Computed properties of MgCd2BeSSe3 (Pm)

This crystal was built from Cd3HgSSe3 (Amm2; itself made from CdSe by substitution) by replacing 33.3% of the Cd by Mg in an ordered pattern, then replacing Hg by Be.

Method
Structure relaxed by HSE06 in our DFT code. Relaxed separately: r2SCAN (our DFT code) and r2SCAN+SOC (our DFT code).

Computing times, on virtual CPUs of a shared AMD EPYC server
Method | k-points | One run
HSE06 (our DFT code) | 4×2×2 | 63 s on 1 CPU
r2SCAN (our DFT code) | 6×4×4 | 80 s on 1 CPU
r2SCAN+SOC (our DFT code) | 6×4×4 | 1.8 min on 2 CPUs
B3PW91 (VASP) | 4×2×2 | not given
One run is the wall time to compute the 8-atom cell from scratch, at fixed geometry with those k-points, plus any analysis of its bands, orbitals and charges, which differs between methods. Semilocal runs correct the energies, forces and stresses of HSE06 (our DFT code) and B3PW91 (VASP) for a coarse k-mesh, and a single run's time leaves them out.

The formation energy's elemental references include the S8 molecule. The HSE06 k-mesh is coarse, which can put its gap about 0.05 eV off.

Properties
Property | Method and value
Band gap (eV) | HSE06 gives 2.10, r2SCAN gives 1.66, r2SCAN+SOC gives 1.58
Formation energy (eV/atom) | HSE06 gives −0.883, r2SCAN gives −0.912, r2SCAN+SOC gives −0.910
Volume per atom (Å³) | HSE06 gives 24.20, r2SCAN gives 24.17, r2SCAN+SOC gives 24.16
Harmonic-mean electron mass (m_e) | r2SCAN gives 0.176, r2SCAN+SOC gives 0.176

In HSE06 the gap is direct. OptB88-vdW in the program VASP disagrees on the band gap, giving 1.01 eV.

Stability
At 0 K, HSE06 finds no imaginary vibration at the zone centre.

Structure
The crystal is monoclinic (Pm). Its primitive cell in JSON:
{"lattice_angstrom": [[4.045, 0.0, 0.0], [0.0, 4.1092, 5.8104], [0.0, -4.1212, 5.8189]], "species": ["S", "Se", "Se", "Se", "Mg", "Cd", "Cd", "Be"], "fractional": [[0.0, 0.8903, 0.8986], [0.0, 0.3762, 0.3616], [0.5, 0.3396, 0.8944], [0.5, 0.8876, 0.3339], [0.0, 0.5148, 0.9903], [0.0, 0.9926, 0.516], [0.5, 0.5016, 0.5081], [0.5, 0.9973, 0.9971]]}